Relaxed structures: Cu2CdGeSe4

In Cu2CdGeSe4, one Se atom in 16 was replaced by Br, Te or I. All runs used one cell of 32 atoms, in which the atoms and the lattice relaxed.

Cu2CdGeSe4 (I-42m), relaxed in HISS:
{"group": "I-42m", "cell": {"a": 5.761, "c": 11.115}, "sites": [["Cd", "2a", 0, 0, 0], ["Cu", "4d", 0, 0.5, 0.25], ["Ge", "2b", 0, 0, 0.5], ["Se", "8i", 0.2284, 0.2284, 0.6314]]}

Br substituting for Se in Cu2CdGeSe4 (I-42m), 1 in 16, relaxed in r2SCAN:
32
Lattice="-5.7692 -5.7692 0 5.7968 -5.7968 -0.0779 5.7075 0.0617 11.1965" pbc="T T T"
Ge 2.907 -8.676 -0.071
Cd 5.797 -5.797 -0.017
Se -1.449 -7.363 1.404
Se 1.594 -4.321 1.404
Se 1.582 -9.993 1.461
Se 4.224 -7.351 1.461
Cu -2.661 -5.69 2.568
Cu -0.079 -3.108 2.568
Cu 0.031 -8.687 2.8
Cu 2.917 -5.8 2.8
Br 1.526 -1.526 3.848
Se 4.464 -4.464 4.047
Se 1.302 -7.071 4.065
Se -1.399 -4.37 4.112
Cd 2.847 -8.616 5.62
Ge -0.042 -5.727 5.567
Cd 3.002 -3.002 5.639
Ge 5.791 -5.791 5.672
Se 1.221 -4.327 7.09
Se 4.327 -1.221 7.09
Se 4.283 -7.027 7.179
Se 7.027 -4.283 7.179
Cu 5.669 -8.59 8.351
Cu 2.742 -5.657 8.411
Cu 8.59 -5.669 8.351
Cu 5.657 -2.742 8.411
Se 7.31 -7.31 9.575
Se 4.188 -9.957 9.67
Se 1.467 -7.236 9.707
Se 4.136 -4.136 9.673
Cd 5.746 -5.746 11.04
Ge 2.841 -8.61 11.148

Br substituting for Se in Cu2CdGeSe4 (I-42m), 1 in 16, relaxed in PBEsol:
32
Lattice="-5.7309 -5.7309 0 5.7561 -5.7561 -0.0663 5.6791 0.0518 11.1098" pbc="T T T"
Cd 5.761 -5.761 -0.023
Ge -2.863 -2.867 0.007
Se -1.44 -7.301 1.426
Se 1.57 -4.291 1.426
Se 1.553 -9.94 1.475
Se 4.209 -7.284 1.475
Cu -2.68 -5.667 2.574
Cu -0.064 -3.051 2.574
Cu 0.031 -8.624 2.775
Cu 2.893 -5.762 2.775
Br 1.5 -1.5 3.85
Se 1.316 -7.047 4.014
Se 4.421 -4.421 3.995
Se -1.391 -4.339 4.054
Ge -0.032 -5.699 5.524
Cd 2.841 -8.571 5.569
Ge 5.75 -5.75 5.619
Cd 2.994 -2.994 5.618
Se 4.258 -7.001 7.133
Se 1.228 -4.294 7.062
Se 7.001 -4.258 7.133
Se 4.294 -1.228 7.062
Cu 5.64 -8.537 8.297
Cu 2.739 -5.623 8.341
Cu 8.537 -5.64 8.297
Cu 5.623 -2.739 8.341
Se 7.259 -7.259 9.496
Se 4.178 -9.909 9.583
Se 1.459 -7.19 9.6
Se 4.138 -4.138 9.58
Cd 5.718 -5.718 10.978
Ge 2.827 -8.558 11.065

Te substituting for Se in Cu2CdGeSe4 (I-42m), 1 in 16, relaxed in r2SCAN:
32
Lattice="-5.8004 -5.8004 0 5.806 -5.806 -0.0134 5.7903 0.0102 11.12" pbc="T T T"
Cd 5.795 -5.795 0.001
Ge 2.907 -2.907 -0.006
Se 1.577 -10.028 1.473
Se -1.505 -7.386 1.461
Se 4.227 -7.377 1.473
Se 1.585 -4.295 1.461
Cu -2.792 -5.751 2.665
Cu -0.049 -3.009 2.665
Cu 0.017 -8.724 2.793
Cu 2.923 -5.817 2.793
Te 1.373 -1.373 3.996
Se 1.335 -7.136 4.055
Se -1.344 -4.456 4.073
Se 4.448 -4.448 4.077
Cd 2.896 -8.697 5.558
Ge 0.001 -5.801 5.562
Ge 5.761 -5.761 5.607
Cd 2.952 -2.952 5.671
Se 4.419 -7.114 7.084
Se 1.305 -4.472 7.098
Se 7.114 -4.419 7.084
Se 4.472 -1.305 7.098
Cu 5.77 -8.69 8.317
Cu 8.69 -5.77 8.317
Cu 2.873 -5.79 8.374
Cu 5.79 -2.873 8.374
Se 4.227 -10.028 9.61
Se 7.352 -7.352 9.556
Se 4.209 -4.209 9.615
Se 1.548 -7.348 9.651
Ge 8.669 -8.669 11.082
Cd 5.794 -5.794 11.053

Te substituting for Se in Cu2CdGeSe4 (I-42m), 1 in 16, relaxed in PBEsol:
32
Lattice="-5.7577 -5.7577 0 5.7645 -5.7645 -0.0126 5.7488 0.0089 11.0521" pbc="T T T"
Cd 5.752 -5.752 0.004
Ge 2.885 -2.885 -0.006
Se 1.558 -9.97 1.485
Se -1.477 -7.325 1.474
Se 4.212 -7.316 1.485
Se 1.567 -4.28 1.474
Cu -2.764 -5.709 2.646
Cu -0.048 -2.993 2.646
Cu 0.02 -8.666 2.778
Cu 2.908 -5.778 2.778
Se 1.338 -7.096 4.006
Se -1.348 -4.409 4.032
Se 4.403 -4.403 4.035
Te 1.37 -1.37 3.954
Cd 2.873 -8.63 5.524
Ge 0.002 -5.76 5.527
Ge 5.718 -5.718 5.574
Cd 2.928 -2.928 5.634
Se 4.376 -7.077 7.06
Se 1.307 -4.427 7.074
Se 7.077 -4.376 7.06
Se 4.427 -1.307 7.074
Cu 5.728 -8.627 8.268
Cu 2.853 -5.748 8.322
Cu 8.627 -5.728 8.268
Cu 5.748 -2.853 8.322
Se 4.211 -9.968 9.533
Se 7.286 -7.286 9.477
Se 4.192 -4.192 9.538
Se 1.523 -7.281 9.573
Ge 8.606 -8.606 11.013
Cd 5.752 -5.752 10.989

Te substituting for Se in Cu2CdGeSe4 (I-42m), 1 in 16, relaxed in HSE06:
32
Lattice="-5.8143 -5.8143 0 5.8247 -5.8247 -0.0139 5.8061 0.0082 11.2006" pbc="T T T"
Cd 5.817 -5.817 0.002
Se -1.52 -7.414 1.445
Se 1.6 -4.294 1.445
Se 1.593 -10.046 1.455
Se 4.232 -7.407 1.455
Cu -2.797 -5.761 2.686
Cu -0.054 -3.017 2.686
Cu 0.017 -8.745 2.814
Cu 2.931 -5.832 2.814
Te 1.365 -1.365 4.041
Se 1.332 -7.146 4.118
Se -1.338 -4.476 4.138
Se 4.469 -4.469 4.138
Cd 2.906 -8.72 5.603
Ge 0.003 -5.817 5.606
Ge 5.78 -5.78 5.645
Cd 2.954 -2.954 5.695
Se 4.446 -7.128 7.108
Se 1.306 -4.493 7.117
Se 7.128 -4.446 7.108
Se 4.493 -1.306 7.117
Cu 5.791 -8.719 8.377
Cu 2.884 -5.809 8.432
Cu 8.719 -5.791 8.377
Cu 5.809 -2.884 8.432
Se 4.238 -10.052 9.71
Se 1.565 -7.379 9.748
Se 7.385 -7.385 9.657
Se 4.217 -4.217 9.714
Cd 5.815 -5.815 11.137
Ge 8.7 -8.7 11.161
Ge 8.724 -2.91 11.192

Te substituting for Se in Cu2CdGeSe4 (I-42m), 1 in 16, relaxed in HISS:
32
Lattice="-5.782 -5.782 0 5.7932 -5.7932 -0.0144 5.7737 0.0083 11.1622" pbc="T T T"
Cd 5.787 -5.787 0.001
Ge 2.904 -2.904 -0.008
Se 1.587 -9.984 1.435
Se -1.519 -7.374 1.426
Se 4.202 -7.369 1.435
Se 1.592 -4.263 1.426
Cu -2.784 -5.726 2.677
Cu -0.056 -2.998 2.677
Cu 0.014 -8.694 2.803
Cu 2.912 -5.796 2.803
Te 1.355 -1.355 4.039
Se 1.32 -7.102 4.119
Se -1.326 -4.456 4.138
Se 4.449 -4.449 4.137
Cd 2.891 -8.673 5.583
Ge 0.003 -5.785 5.587
Ge 5.75 -5.75 5.626
Cd 2.939 -2.939 5.675
Se 4.426 -7.086 7.07
Se 1.296 -4.473 7.079
Se 7.086 -4.426 7.07
Se 4.473 -1.296 7.079
Cu 5.76 -8.673 8.347
Cu 8.673 -5.76 8.347
Cu 2.869 -5.779 8.403
Cu 5.779 -2.869 8.403
Se 7.35 -7.35 9.638
Se 4.212 -9.994 9.691
Se 1.562 -7.344 9.729
Se 4.19 -4.19 9.694
Ge 8.653 -8.653 11.122
Cd 5.784 -5.784 11.098

I substituting for Se in Cu2CdGeSe4 (I-42m), 1 in 16, relaxed in r2SCAN:
32
Lattice="-5.7976 -5.7976 0 5.8134 -5.8134 -0.065 5.7426 0.055 11.2335" pbc="T T T"
Cd 5.801 -5.801 0.001
Se -1.446 -7.391 1.389
Se 1.593 -4.351 1.389
Se 1.584 -10.015 1.454
Se 4.218 -7.381 1.454
Cu -2.647 -5.686 2.537
Cu -0.112 -3.151 2.537
Cu 0.024 -8.712 2.809
Cu 2.915 -5.821 2.809
I 1.498 -1.498 3.917
Se 4.45 -4.45 4.047
Se 1.314 -7.111 4.075
Se -1.396 -4.402 4.125
Cd 2.858 -8.655 5.631
Ge -0.031 -5.767 5.588
Ge 5.751 -5.751 5.727
Cd 3.078 -3.078 5.794
Se 1.227 -4.387 7.149
Se 4.387 -1.227 7.149
Se 4.294 -7.087 7.214
Se 7.087 -4.294 7.214
Cu 5.695 -8.64 8.389
Cu 8.64 -5.695 8.389
Cu 2.767 -5.714 8.462
Cu 5.714 -2.767 8.462
Se 7.339 -7.339 9.59
Se 4.202 -9.999 9.711
Se 4.154 -4.154 9.693
Se 1.473 -7.27 9.77
Ge 8.64 -8.64 11.147
Cd 5.77 -5.77 11.051
Ge 2.853 -8.65 11.189

I substituting for Se in Cu2CdGeSe4 (I-42m), 1 in 16, relaxed in PBEsol:
32
Lattice="-5.7621 -5.7621 0 5.778 -5.778 -0.0432 5.7281 0.034 11.1346" pbc="T T T"
Cd 5.77 -5.77 -0.005
Se -1.443 -7.329 1.427
Se 1.567 -4.319 1.427
Se 1.553 -9.98 1.477
Se 4.218 -7.315 1.477
Cu -2.672 -5.663 2.552
Cu -0.099 -3.09 2.552
Cu 0.028 -8.656 2.779
Cu 2.894 -5.79 2.779
I 1.452 -1.452 3.937
Se 1.336 -7.098 4.021
Se 4.403 -4.403 3.988
Se -1.385 -4.377 4.069
Ge -0.013 -5.749 5.542
Cd 2.854 -8.616 5.573
Ge 5.684 -5.684 5.684
Cd 3.057 -3.057 5.753
Se 1.258 -4.376 7.116
Se 4.376 -1.258 7.116
Se 4.301 -7.087 7.162
Se 7.087 -4.301 7.162
Cu 5.697 -8.611 8.337
Cu 8.611 -5.697 8.337
Cu 2.791 -5.706 8.38
Cu 5.706 -2.791 8.38
Se 7.294 -7.294 9.519
Se 4.211 -9.973 9.608
Se 1.479 -7.242 9.646
Se 4.176 -4.176 9.591
Cd 5.751 -5.751 10.999
Ge 2.855 -8.617 11.099
Ge 8.615 -8.615 11.071

I substituting for Se in Cu2CdGeSe4 (I-42m), 1 in 16, relaxed in r2SCAN+D3(BJ)-ATM:
32
Lattice="-5.7722 -5.7722 0 5.7861 -5.7861 -0.0719 5.7095 0.0627 11.1797" pbc="T T T"
Cd 5.773 -5.773 0.003
Se 1.576 -9.969 1.445
Se -1.432 -7.362 1.378
Se 4.197 -7.348 1.445
Se 1.59 -4.34 1.378
Cu -2.629 -5.665 2.519
Cu -0.108 -3.143 2.519
Cu 0.024 -8.68 2.797
Cu 2.908 -5.797 2.797
I 1.495 -1.495 3.88
Se 4.442 -4.442 4.034
Se 1.3 -7.072 4.05
Se -1.396 -4.376 4.104
Cd 2.839 -8.612 5.595
Ge -0.037 -5.735 5.56
Ge 5.739 -5.739 5.706
Cd 3.066 -3.066 5.757
Se 1.209 -4.352 7.11
Se 4.352 -1.209 7.11
Se 4.253 -7.043 7.179
Se 7.043 -4.253 7.179
Cu 5.652 -8.59 8.34
Cu 8.59 -5.652 8.34
Cu 2.737 -5.671 8.422
Cu 5.671 -2.737 8.422
Se 7.298 -7.298 9.527
Se 4.127 -4.127 9.645
Se 4.176 -9.948 9.662
Se 1.454 -7.226 9.723
Cd 5.739 -5.739 10.987
Ge 2.832 -8.604 11.133
Ge 8.59 -8.59 11.086
